Relaxed structures: TlSnCl3

In TlSnCl3, one Cl atom in 18 was replaced by S or Se. All runs used one cell of 30 atoms, in which the atoms and the lattice relaxed.

TlSnCl3 (R3c), relaxed in TM (VASP) (doubtful: it relaxed to a cell whose proportions differ from the given one's by over 8%):
{"group": "R3c", "cell": {"a": 8.085, "c": 15.61}, "sites": [["Cl", "18b", 0.0933, 0.3991, 0.0434], ["Sn", "6a", 0, 0, 0.4793], ["Tl", "6a", 0, 0, 0.2189]]}

TlSnCl3 (R3c), relaxed in SCAN+rVV10 (VASP) (doubtful: it relaxed to a cell whose proportions differ from the given one's by over 8%):
{"group": "R3c", "cell": {"a": 8.082, "c": 15.784}, "sites": [["Cl", "18b", 0.0923, 0.3992, 0.0436], ["Sn", "6a", 0, 0, 0.4774], ["Tl", "6a", 0, 0, 0.2205]]}

TlSnCl3 (R3c), relaxed in HSE06 (our DFT code):
{"group": "R3c", "cell": {"a": 8.207, "c": 18.706}, "sites": [["Cl", "18b", 0.0929, 0.4032, 0.0428], ["Sn", "6a", 0, 0, 0.4574], ["Tl", "6a", 0, 0, 0.2428]]}

S substituting for Cl in TlSnCl3 (R3c), 1 in 18, relaxed in PBEsol (our DFT code):
30
Lattice="6.5605 3.8197 0.0093 -6.5319 3.7687 -0.0191 -0.0495 -0.0209 18.743" pbc="T T T"
Sn 2.178 5.714 0.862
Cl -2.044 1.203 2.296
Cl 0.351 3.997 2.348
Cl -4.948 4.343 2.314
Tl -2.216 5.724 3.152
Sn -0.045 1.935 4.021
Cl 2.28 2.637 5.504
Cl -1.806 3.64 5.512
Cl -0.608 7.121 5.57
Tl 2.16 5.688 6.365
Sn -2.214 5.726 7.216
Cl -3.849 3.915 8.711
Cl 0.066 5.058 8.664
Cl 3.6 4.155 8.791
Tl -0.088 1.664 9.494
Sn 2.042 5.782 10.436
Cl -2.235 2.454 11.771
Cl 1.449 3.482 11.823
S 0.482 7.291 11.783
Tl -2.06 5.697 12.347
Sn 0.016 1.71 13.314
Cl 2.144 1.288 14.912
Cl 4.747 3.993 14.856
Cl -0.698 4.151 14.856
Tl 2.071 5.68 15.416
Sn -2.21 5.65 16.482
Cl -2.853 3.246 17.904
Cl 2.52 3.628 17.933
Cl 0.103 6.394 17.885
Tl -0.059 1.901 18.657

S substituting for Cl in TlSnCl3 (R3c), 1 in 18, relaxed in HSE06 (our DFT code):
30
Lattice="6.8479 4.0132 -0.0343 -6.7944 3.919 0.0365 -0.1941 0.0082 18.8406" pbc="T T T"
Sn 2.267 5.975 0.674
Cl -2.012 1.175 2.282
Cl 0.15 4.085 2.358
Cl -5.224 4.711 2.38
Tl -2.367 5.988 3.189
Sn -0.111 2.025 3.889
Cl 2.461 2.842 5.593
Cl -2.101 3.903 5.655
Cl -0.748 7.285 5.719
Tl 2.156 5.937 6.459
Sn -2.388 5.96 7.23
Cl -4.179 3.99 8.942
Cl 0.109 5.359 8.93
Cl 3.655 4.507 8.967
Tl -0.274 1.707 9.534
Sn 2.123 6.097 10.529
Cl -2.443 2.519 11.916
S -6.321 3.624 11.968
Cl 1.43 3.677 12.044
Tl -2.038 5.951 12.283
Sn 0.165 1.76 13.355
Cl 4.82 4.076 14.949
Cl -0.837 4.574 15.005
Cl -4.524 5.223 14.957
Tl 2.143 5.96 15.197
Sn -2.306 5.987 16.559
Cl 0.119 6.822 17.882
Cl -3.159 3.211 17.984
Cl 2.318 3.943 17.979
Tl -0.22 2.036 18.632

Se substituting for Cl in TlSnCl3 (R3c), 1 in 18, relaxed in PBEsol (our DFT code):
30
Lattice="6.5353 3.7649 0.0325 -6.5778 3.8393 0.0068 -0.0477 0.0961 18.5783" pbc="T T T"
Sn 2.162 5.694 0.887
Cl 0.298 4.015 2.257
Cl -5.095 4.31 2.314
Cl -2.138 1.328 2.465
Tl -2.3 5.779 2.942
Sn -0.045 1.978 3.996
Cl 2.402 2.651 5.399
Cl -1.829 3.705 5.447
Cl -0.57 7.12 5.46
Tl 2.163 5.702 6.24
Sn -2.21 5.788 7.115
Cl -3.976 4.015 8.555
Cl 0.093 4.998 8.605
Cl 3.651 4.196 8.743
Tl -0.025 1.775 9.487
Sn 2.035 5.773 10.297
Cl -2.211 2.567 11.684
Se -6.003 3.602 11.895
Cl 1.463 3.57 11.893
Tl -2.229 5.883 12.273
Sn -0.163 1.906 13.386
Tl 1.763 5.996 14.565
Cl -0.924 4.234 14.684
Cl 4.511 4.17 14.77
Cl 1.767 1.546 15.239
Sn -2.328 5.795 16.495
Cl 0.136 6.361 17.616
Cl -2.717 3.455 17.876
Tl 0.047 1.932 18.384
Cl 2.869 3.411 18.354
